Relaxed structures: Ti2WMoSi4

Superlattices of Ti2WMoSi4 and Hf2WMoSi4 were built with (010) interfaces. Each has n planes of Ti and then n of Hf, and n was varied. Indices refer to the conventional cell of the ordered crystal (Pmm2). Each stands free: its atoms and lattice relaxed, so the two kinds of layer share one in-plane lattice. The two pure crystals are given unstrained, in the same structure.

Ti2WMoSi4 (Pmm2), relaxed in PBE (CP2K):
{"group": "Pmm2", "cell": {"a": 3.086, "b": 8.045, "c": 4.754}, "sites": [["Mo", "1d", 0.5, 0.5, 0.4777], ["Si", "2g", 0, 0.2505, 0.6196], ["Si", "2h", 0.5, 0.2503, 0.1283], ["Ti", "1a", 0, 0, 0.9773], ["Ti", "1b", 0, 0.5, 0.9783], ["W", "1c", 0.5, 0, 0.477]]}

HfTiWMoSi4 (Pmm2), 1 + 1 superlattice, relaxed in PBE (CP2K):
{"group": "Pmm2", "cell": {"a": 3.144, "b": 8.136, "c": 4.846}, "sites": [["Hf", "1b", 0, 0.5, 0.9773], ["Mo", "1d", 0.5, 0.5, 0.4773], ["Si", "2g", 0, 0.2476, 0.6067], ["Si", "2h", 0.5, 0.2416, 0.1419], ["Ti", "1a", 0, 0, 0.9732], ["W", "1c", 0.5, 0, 0.481]]}

HfTiWMoSi4 (Pm), 2 + 2 superlattice, relaxed in PBE (CP2K):
{"group": "Pm", "cell": {"a": 4.873, "b": 3.148, "c": 16.186, "beta": 90.01}, "sites": [["Hf", "1a", 0.0293, 0, 0.5014], ["Hf", "1a", 0.0293, 0, 0.2487], ["Mo", "1b", 0.5217, 0.5, 0.7547], ["Mo", "1b", 0.5249, 0.5, 0.2462], ["Si", "1a", 0.3687, 0, 0.8746], ["Si", "1a", 0.3936, 0, 0.6313], ["Si", "1a", 0.3941, 0, 0.1191], ["Si", "1a", 0.4077, 0, 0.3751], ["Si", "1b", 0.8382, 0.5, 0.3749], ["Si", "1b", 0.8549, 0.5, 0.1191], ["Si", "1b", 0.8556, 0.5, 0.6312], ["Si", "1b", 0.8784, 0.5, 0.8747], ["Ti", "1a", 0.022, 0, 0.7506], ["Ti", "1a", 0.0227, 0, 0.9993], ["W", "1b", 0.522, 0.5, 0.9951], ["W", "1b", 0.5251, 0.5, 0.504]]}

Hf2WMoSi4 (Pmm2), unstable to distortion according to a learned potential, relaxed in PBE (CP2K):
{"group": "Pmm2", "cell": {"a": 3.196, "b": 8.176, "c": 4.972}, "sites": [["Hf", "1a", 0, 0, 0.9708], ["Hf", "1b", 0, 0.5, 0.9703], ["Mo", "1d", 0.5, 0.5, 0.4778], ["Si", "2g", 0, 0.2499, 0.5938], ["Si", "2h", 0.5, 0.2503, 0.1608], ["W", "1c", 0.5, 0, 0.4778]]}
